Relaxed structures: RuRh

One point defect at a time was put into RuRh: Ru vacancy; Rh vacancy; O interstitial. The perfect cell has 32 atoms. Its lattice was held, and the atoms relaxed.

A neutral Ru vacancy in RuRh (R-3m), 32-atom cell, relaxed in PBE (Quantum ESPRESSO):
{"group": "R-3m", "cell": {"a": 10.768, "c": 13.295}, "sites": [["Rh", "3b", 0, 0, 0.5], ["Rh", "9d", 0, 0.5, 0.5], ["Rh", "18g", 0, 0.2495, 0.5], ["Rh", "18h", 0.0835, 0.1671, 0.1654], ["Ru", "9e", 0, 0.5, 0], ["Ru", "18f", 0, 0.2478, 0], ["Ru", "18h", 0.0819, 0.1638, 0.6669]]}

A neutral Rh vacancy in RuRh (R-3m), 32-atom cell, relaxed in PBE (Quantum ESPRESSO):
{"group": "R-3m", "cell": {"a": 10.768, "c": 13.295}, "sites": [["Rh", "9d", 0, 0.5, 0.5], ["Rh", "18g", 0, 0.2473, 0.5], ["Rh", "18h", 0.0837, 0.1675, 0.1658], ["Ru", "3a", 0, 0, 0], ["Ru", "9e", 0, 0.5, 0], ["Ru", "18f", 0, 0.2497, 0], ["Ru", "18h", 0.0818, 0.1635, 0.6665]]}

A neutral O interstitial in RuRh (R-3m), 32-atom cell, relaxed in PBE (Quantum ESPRESSO):
{"group": "R3m", "cell": {"a": 10.768, "c": 13.295}, "sites": [["O", "3a", 0, 0, 0.7307], ["Rh", "3a", 0, 0, 0.4967], ["Rh", "9b", 0.0831, 0.1662, 0.1673], ["Rh", "9b", 0.1676, 0.3352, 0.8351], ["Rh", "9b", 0.1742, 0.0871, 0.8416], ["Rh", "18c", 0.0846, 0.416, 0.1666], ["Ru", "3a", 0, 0, 0.0034], ["Ru", "9b", 0.0029, 0.5015, 0.0006], ["Ru", "9b", 0.0917, 0.1835, 0.6594], ["Ru", "9b", 0.1687, 0.0844, 0.3339], ["Ru", "18c", 0.0825, 0.4156, 0.6676]]}
